Relaxed structures: In2PAs

Shear strain was applied to In2PAs between [010] and [001]. The strain is the decrease of the right angle between them, in hundredths of a radian. Indices refer to the conventional cell of the ordered crystal (Pmn21). On the hexagonal axes of the simpler crystal in which P and As aren't told apart, [001] is of the type <0001> and [010] is of the type <10-10>. Only the atoms relaxed in the strained cells.

In2PAs (Pmn21), relaxed in r2SCAN:
{"group": "Pmn2_1", "cell": {"a": 4.239, "b": 7.342, "c": 6.958}, "sites": [["As", "2a", 0, 0.0866, 0.3731], ["In", "2a", 0, 0.0903, 0.9941], ["In", "2a", 0, 0.4229, 0.5068], ["P", "2a", 0, 0.4205, 0.877]]}

In2PAs (Pmn21), +0.75% shear strain between [010] and [001], relaxed in r2SCAN:
{"group": "Pm", "cell": {"a": 6.958, "b": 4.239, "c": 7.342, "beta": 90.43}, "sites": [["As", "1a", 0.3731, 0, 0.9131], ["As", "1b", 0.8731, 0.5, 0.0862], ["In", "1a", 0.5069, 0, 0.5774], ["In", "1a", 0.9941, 0, 0.9101], ["In", "1b", 0.0068, 0.5, 0.4231], ["In", "1b", 0.494, 0.5, 0.0906], ["P", "1a", 0.877, 0, 0.5792], ["P", "1b", 0.377, 0.5, 0.4202]]}

In2PAs (Pmn21), +0.75% shear strain between [010] and [001], relaxed in PBEsol:
{"group": "Pm", "cell": {"a": 6.924, "b": 4.222, "c": 7.31, "beta": 90.43}, "sites": [["As", "1a", 0.373, 0, 0.9128], ["As", "1b", 0.8729, 0.5, 0.0864], ["In", "1a", 0.5074, 0, 0.5772], ["In", "1a", 0.9935, 0, 0.9096], ["In", "1b", 0.0073, 0.5, 0.4234], ["In", "1b", 0.4934, 0.5, 0.0911], ["P", "1a", 0.8773, 0, 0.5787], ["P", "1b", 0.3773, 0.5, 0.4207]]}

In2PAs (Pmn21), +1.5% shear strain between [010] and [001], relaxed in r2SCAN:
{"group": "Pm", "cell": {"a": 6.958, "b": 4.239, "c": 7.343, "beta": 90.86}, "sites": [["As", "1a", 0.3732, 0, 0.9127], ["As", "1b", 0.873, 0.5, 0.0858], ["In", "1a", 0.5069, 0, 0.5778], ["In", "1a", 0.9941, 0, 0.9104], ["In", "1b", 0.0068, 0.5, 0.4234], ["In", "1b", 0.494, 0.5, 0.0909], ["P", "1a", 0.877, 0, 0.5789], ["P", "1b", 0.377, 0.5, 0.42]]}

In2PAs (Pmn21), +1.5% shear strain between [010] and [001], relaxed in PBEsol:
{"group": "Pm", "cell": {"a": 6.925, "b": 4.222, "c": 7.31, "beta": 90.86}, "sites": [["As", "1a", 0.3731, 0, 0.9125], ["As", "1b", 0.8728, 0.5, 0.086], ["In", "1a", 0.5074, 0, 0.5775], ["In", "1a", 0.9935, 0, 0.91], ["In", "1b", 0.0072, 0.5, 0.4237], ["In", "1b", 0.4933, 0.5, 0.0914], ["P", "1a", 0.8774, 0, 0.5784], ["P", "1b", 0.3772, 0.5, 0.4204]]}

In2PAs (Pmn21), +2.25% shear strain between [010] and [001], relaxed in r2SCAN:
{"group": "Pm", "cell": {"a": 6.959, "b": 4.239, "c": 7.343, "beta": 91.29}, "sites": [["As", "1a", 0.3732, 0, 0.9124], ["As", "1b", 0.873, 0.5, 0.0854], ["In", "1a", 0.507, 0, 0.5781], ["In", "1a", 0.9942, 0, 0.9107], ["In", "1b", 0.0068, 0.5, 0.4237], ["In", "1b", 0.494, 0.5, 0.0913], ["P", "1a", 0.877, 0, 0.5786], ["P", "1b", 0.3769, 0.5, 0.4197]]}

In2PAs (Pmn21), +2.25% shear strain between [010] and [001], relaxed in PBEsol:
{"group": "Pm", "cell": {"a": 6.925, "b": 4.222, "c": 7.31, "beta": 91.29}, "sites": [["As", "1a", 0.3731, 0, 0.9122], ["As", "1b", 0.8728, 0.5, 0.0856], ["In", "1a", 0.5075, 0, 0.5778], ["In", "1a", 0.9936, 0, 0.9103], ["In", "1b", 0.0072, 0.5, 0.4239], ["In", "1b", 0.4933, 0.5, 0.0918], ["P", "1a", 0.8774, 0, 0.5781], ["P", "1b", 0.3772, 0.5, 0.4202]]}
